Relaxed structures: Mn3PtN

Biaxial strain was applied to Mn3PtN in the (001) plane. Positive strain is tensile. The atoms and the rest of the lattice relaxed, so that the only stress is the imposed one.

Mn3PtN (P-4m2), -1.2% biaxial strain in the (001) plane, spin-polarized, relaxed in PBEsol (VASP):
{"group": "P-4m2", "cell": {"a": 3.805, "c": 3.844}, "sites": [["Mn", "1b", 0.5, 0.5, 0], ["Mn", "2g", 0, 0.5, 0.4697], ["N", "1c", 0.5, 0.5, 0.5], ["Pt", "1a", 0, 0, 0]]}

Mn3PtN (P-4m2), -2.4% biaxial strain in the (001) plane, spin-polarized, relaxed in PBEsol (VASP):
{"group": "P-4m2", "cell": {"a": 3.759, "c": 3.876}, "sites": [["Mn", "1b", 0.5, 0.5, 0], ["Mn", "2g", 0, 0.5, 0.467], ["N", "1c", 0.5, 0.5, 0.5], ["Pt", "1a", 0, 0, 0]]}

Mn3PtN (P-4m2), -3.6% biaxial strain in the (001) plane, spin-polarized, relaxed in PBEsol (VASP):
{"group": "P-4m2", "cell": {"a": 3.712, "c": 3.909}, "sites": [["Mn", "1b", 0.5, 0.5, 0], ["Mn", "2g", 0, 0.5, 0.4641], ["N", "1c", 0.5, 0.5, 0.5], ["Pt", "1a", 0, 0, 0]]}

Mn3PtN (P-4m2), -3.6% biaxial strain in the (001) plane, other dimensions held, spin-polarized, relaxed in PBEsol (VASP):
{"group": "P-4m2", "cell": {"a": 3.712, "c": 3.814}, "sites": [["Mn", "1b", 0.5, 0.5, 0], ["Mn", "2g", 0, 0.5, 0.4691], ["N", "1c", 0.5, 0.5, 0.5], ["Pt", "1a", 0, 0, 0]]}
